Crystal record: Sr2AgAs (R-3m)

This crystal was modelled from Sr2AgP (R-3m) by replacing P by As.

Method
VASP relaxed the cell in HSE06, with PBE PAW potentials (As, Sr_sv, Ag), a 450 eV cutoff, Gaussian smearing of 0.02 eV, 25% exact exchange screened at 0.2 1/Å, and energies, forces and stresses corrected to twice the k-points along each axis by r2SCAN's change. A copy was also relaxed with r2SCAN (VASP) and the machine-learned potential MACE-MPA-0.

Computing times, on virtual CPUs of a shared Intel Xeon server
Method | k-points | One run
HSE06 (VASP) | 5×5×5 | 4.6 min on 12 CPUs
r2SCAN (VASP) | 8×8×8 | 2.6 min on 1 CPU
mBJ (VASP) | 8×8×8 | 2.2 min on 1 CPU
rMS-RPBEl (VASP) | 8×8×8 | 2.6 min on 1 CPU
TPSSh (VASP) | 4×4×4 | 1.9 min on 12 CPUs
MACE-MPA-0 | n/a | under 1 s on 1 CPU
One run is the wall time to compute the 4-atom cell from scratch, at fixed geometry with those k-points, plus any analysis of its bands, orbitals and charges, which differs between methods. Semilocal runs correct the energies, forces and stresses of HSE06 (VASP) and TPSSh (VASP) for a coarse k-mesh, and a single run's time leaves them out.

Properties
Property | HSE06 | r2SCAN | MACE-MPA-0
Band gap (eV) | 1.02 | 0.65 | n/a
Formation energy (eV/atom) | −0.763 | −0.809 | −0.690
Volume per atom (Å³) | 35.23 | 34.22 | 34.12
Bulk modulus (GPa) | n/a | n/a | 27
Harmonic-mean electron mass (m_e) | n/a | 0.266 | n/a
Harmonic-mean hole mass (m_e) | n/a | 1.46 | n/a

In HSE06 the gap is indirect. PBEsol in the program Quantum ESPRESSO disagrees on the harmonic-mean hole mass, giving 0.27 m_e. Local-orbital LDA in the program SIESTA disagrees on the band gap, giving 0.00 eV.

Stability
At 0 K, PBEsol in the program Quantum ESPRESSO finds no imaginary vibration at the zone centre.

Structure
The crystal is trigonal (R-3m). Its primitive cell in POSCAR format:
Sr2AgAs
1.0
2.3084 3.9982 0
-2.3084 3.9982 0
0 -2.6655 7.6336
As Sr Ag
1 2 1
Direct
0.5 0.5 0.5
0.2346 0.2346 0.7038
0.7654 0.7654 0.2962
0 0 0